Relaxed structures: PdSnSe2

The outermost plane of Sn on both faces of a (11-20) film of PdSnSe2 was replaced by Fe, Ge or Pb. The film has 16 atoms in its cell. They relaxed, at the in-plane lattice that an earlier step gave it.

A (11-20) film of PdSnSe2, about 8 Å thick (on the ordered crystal's own axes), relaxed in PBEsol:
16
Lattice="6.611 0.0006 0 -2.3385 6.3953 0 0 0 18.8978" pbc="T T F"
Sn 3.305 0 6.512
Se 0.766 1.59 6.672
Se 3.506 4.806 6.672
Pd -1.169 3.198 6.837
Sn 2.136 3.198 8.316
Pd 0 0 8.508
Se 4.449 1.58 8.518
Se -0.177 4.816 8.518
Se 0.992 1.618 10.38
Pd -1.169 3.198 10.39
Se 3.28 4.778 10.38
Sn 3.305 0 10.582
Pd 0 0 12.06
Se 4.675 1.608 12.226
Se -0.403 4.788 12.226
Sn 2.136 3.198 12.386

A (11-20) film of PdSnSe2, about 8 Å thick (on the ordered crystal's own axes), with Fe for the outermost Sn, spin-polarized, relaxed in PBEsol:
16
Lattice="6.611 0.0006 0 -2.3385 6.3953 0 0 0 18.874" pbc="T T F"
Se 1.745 1.271 5.809
Se 2.528 5.125 5.809
Fe 3.305 0 6.971
Pd 0 0 7.138
Sn 2.136 3.198 7.665
Se 4.75 0.915 8.54
Se -0.478 5.481 8.54
Pd -1.169 3.198 8.809
Pd 0 0 10.065
Se 0.691 2.283 10.334
Se 3.581 4.113 10.334
Sn 3.305 0 11.209
Pd -1.169 3.198 11.736
Fe 2.136 3.198 11.903
Se 3.697 1.927 13.065
Se 0.575 4.468 13.065

A (11-20) film of PdSnSe2, about 8 Å thick (on the ordered crystal's own axes), with Ge for the outermost Sn, relaxed in PBEsol:
16
Lattice="6.611 0.0006 0 -2.3385 6.3953 0 0 0 18.874" pbc="T T F"
Ge 3.305 0 6.683
Se 0.771 1.542 6.71
Se 3.501 4.853 6.71
Pd -1.169 3.198 6.952
Sn 2.136 3.198 8.265
Se 4.407 1.498 8.466
Se -0.135 4.898 8.466
Pd 0 0 8.57
Pd -1.169 3.198 10.304
Se 1.035 1.7 10.408
Se 3.238 4.696 10.408
Sn 3.305 0 10.609
Pd 0 0 11.922
Se 4.671 1.656 12.164
Ge 2.136 3.198 12.191
Se -0.398 4.74 12.164

A (11-20) film of PdSnSe2, about 8 Å thick (on the ordered crystal's own axes), with Pb for the outermost Sn, relaxed in PBEsol:
16
Lattice="6.611 0.0006 0 -2.3385 6.3953 0 0 0 18.874" pbc="T T F"
Pb 3.305 0 6.399
Se 0.748 1.606 6.66
Se 3.525 4.79 6.66
Pd -1.169 3.198 6.806
Sn 2.136 3.198 8.321
Pd 0 0 8.497
Se 4.452 1.6 8.526
Se -0.18 4.796 8.526
Se 0.99 1.598 10.348
Se 3.283 4.797 10.348
Pd -1.169 3.198 10.377
Sn 3.305 0 10.553
Pd 0 0 12.068
Se 4.694 1.592 12.214
Se -0.422 4.803 12.214
Pb 2.136 3.198 12.475
